Relaxed structures: InAgTi2O6

In InAgTi2O6, every Ti atom was replaced by Si or Zr. Each began in the structure of InAgTi2O6, and the atoms and the lattice relaxed within its symmetry.

InAgSi2O6 (I-42m), unstable to distortion according to a learned potential, relaxed in PBE (VASP):
{"group": "I-42m", "cell": {"a": 5.091, "c": 7.313}, "sites": [["Ag", "2b", 0, 0, 0.5], ["In", "2a", 0, 0, 0], ["O", "4c", 0, 0.5, 0], ["O", "8i", 0.1952, 0.1952, 0.7666], ["Si", "4d", 0, 0.5, 0.25]]}

InAgZr2O6 (I-42m), unstable to distortion according to a learned potential, relaxed in PBE (VASP):
{"group": "I-42m", "cell": {"a": 5.66, "c": 8.262}, "sites": [["Ag", "2b", 0, 0, 0.5], ["In", "2a", 0, 0, 0], ["O", "4c", 0, 0.5, 0], ["O", "8i", 0.1698, 0.1698, 0.791], ["Zr", "4d", 0, 0.5, 0.25]]}

InAgZr2O6 (I-42m), held on the lattice of InAgTi2O6, relaxed in r2SCAN (VASP):
{"group": "I-42m", "cell": {"a": 5.364, "c": 7.712}, "sites": [["Ag", "2b", 0, 0, 0.5], ["In", "2a", 0, 0, 0], ["O", "4c", 0, 0.5, 0], ["O", "8i", 0.1634, 0.1634, 0.7841], ["Zr", "4d", 0, 0.5, 0.25]]}

InAgZr2O6 (I-42m), held on the lattice of InAgTi2O6, relaxed in PBE (VASP):
{"group": "I-42m", "cell": {"a": 5.426, "c": 7.748}, "sites": [["Ag", "2b", 0, 0, 0.5], ["In", "2a", 0, 0, 0], ["O", "4c", 0, 0.5, 0], ["O", "8i", 0.1643, 0.1643, 0.7836], ["Zr", "4d", 0, 0.5, 0.25]]}
